Tetragonal InPdCu2Sn8 from first principles

InPdCu2Sn8 was modelled from AuCuSn4 (P4/mmm) by replacing 50% of the Au by Ni in an ordered pattern, then replacing Ni by In, then replacing Au by Pd.

r2SCAN: meta-GGA DFT, gave the structure
PBEsol: plane-wave DFT, relaxed for itself
MACE-MPA-0: machine-learned potential, relaxed for itself

Computing times, on virtual CPUs of a shared AMD EPYC server
Method | k-points | One run
r2SCAN | 6×6×6 | 2.1 min on 1 CPU
PBEsol | 6×6×6 | 83 s on 1 CPU
r2SCAN+rVV10 | 6×6×6 | 88 s on 1 CPU
HSE12s | 6×6×6 | 1.9 min on 16 CPUs
MACE-MPA-0 | n/a | under 1 s on 1 CPU
One run is the wall time to compute the 12-atom cell from scratch, at fixed geometry with those k-points, plus any analysis of its bands, orbitals and charges, which differs between methods.

The density of states is a broadened average over interpolated bands, and can be 20% or more from the value at the Fermi level itself.

Formation energy (eV/atom): r2SCAN gives 0.030, PBEsol gives −0.065, MACE-MPA-0 gives −0.038
Volume per atom (Å³): r2SCAN gives 24.33, PBEsol gives 23.84, MACE-MPA-0 gives 25.30
Bulk modulus (GPa): MACE-MPA-0 gives 58
Density of states within 0.4 eV of E_F (states/eV per atom): r2SCAN gives 0.44, PBEsol gives 0.46
Highest phonon at Γ (cm⁻¹): r2SCAN gives 152, PBEsol gives 156, MACE-MPA-0 gives 133

It has no band gap in r2SCAN. It has none in HSE12s either.

At 0 K, r2SCAN finds no imaginary vibration at the zone centre, though PBEsol finds almost no stiffness against one strain. In r2SCAN it is unstable against its elements.

The crystal is tetragonal (I4/mmm). Its primitive cell in extended XYZ format, in Å:
12
Lattice="-4.6999 4.6999 0 -4.6999 -4.6999 0 4.6999 0 6.6082" pbc="T T T"
Cu 0 0 0
Cu -4.7 0 0
Sn -4.819 -2.35 1.554
Sn -4.58 2.35 1.554
Sn -0.12 2.35 5.054
Sn 0.12 -2.35 5.054
Sn -7.05 -0.12 1.554
Sn -2.35 0.12 1.554
Sn 2.35 -0.12 5.054
Sn -2.35 0.12 5.054
In -2.35 -2.35 3.304
Pd -2.35 2.35 3.304